FeCoPt (P-6m2)

The starting structure is a calculated one from the Alexandria database (agm004222265).

Method
Structure relaxed by r2SCAN in the program VASP. Also run on that structure: rev-vdW-DF2+SOC (VASP). Relaxed separately: PBEsol (VASP).

Computing times, on virtual CPUs of a shared Intel Xeon server
Method | k-points | One run
r2SCAN (VASP) | 11×11×15 | not given
r2SCAN (GPAW) | 11×11×15 | 1.9 min on 6 CPUs
PBEsol (VASP) | 11×11×15 | not given
rev-vdW-DF2+SOC (VASP) | 11×11×15 | not given
SCAN+rVV10 (VASP) | 11×11×15 | not given
PBEsol+DMFT (w2dynamics) | 12×10×10 | not given
One run is the wall time to compute the 3-atom cell from scratch, at fixed geometry with those k-points, plus any analysis of its bands, orbitals and charges, which differs between methods. DMFT's k-points and times are for primitive cells, which can have fewer atoms, and one run covers its bands and all the iterations of its loop.

r2SCAN tends to overstate a metal's moments. The density of states is a broadened average over interpolated bands, and can be 20% or more from the value at the Fermi level itself. Bulk FeCoPt was computed with parallel spins. At its relaxed geometry under PBEsol, the lower of two antiparallel starts ends about 100 meV per magnetic atom higher, and no other order was tried.

Structure
data_FeCoPt
_symmetry_space_group_name_H-M 'P-6m2'
_symmetry_Int_Tables_number 187
_cell_length_a 4.133
_cell_length_b 4.133
_cell_length_c 2.613
_cell_angle_alpha 90
_cell_angle_beta 90
_cell_angle_gamma 120
loop_
_atom_site_label
_atom_site_fract_x
_atom_site_fract_y
_atom_site_fract_z
Fe1 0 0 0
Co1 0.3333 0.6667 0
Pt1 0.6667 0.3333 0.5

Properties
Formation energy (eV/atom): r2SCAN gives −0.167, PBEsol gives −0.058
Spin moment per atom (μB): r2SCAN gives 1.73, PBEsol gives 1.61, rev-vdW-DF2+SOC gives 1.60
Volume per atom (Å³): r2SCAN gives 12.88, PBEsol gives 12.46
Bulk modulus (GPa): PBEsol gives 233
Density of states at E_F (states/eV per atom): r2SCAN gives 0.46, PBEsol gives 0.66, rev-vdW-DF2+SOC gives 0.68
Shear modulus (GPa): PBEsol gives 104

It has no band gap in r2SCAN, and the states at the Fermi level are mainly Co d, Fe d and Pt d. The force field EAM disagrees on the shear modulus, giving 61 GPa. The machine-learned potential SevenNet-l3i5 disagrees on the bulk modulus, giving 322 GPa. Dynamical mean-field theory (PBEsol+DMFT in w2dynamics; U = 7.3 eV and J = 0.88 eV on Co d; U = 6.6 eV and J = 0.82 eV on Fe d) describes the paramagnet at 600 K. Such results depend on U and J. The paramagnet is a bad metal, in which d electrons of Fe scatter too strongly to form quasiparticles, so it has no mass enhancement. It has unscreened d moments of up to 2.5 μB.

Stability
At 0 K, PBEsol finds no imaginary vibration at the zone centre.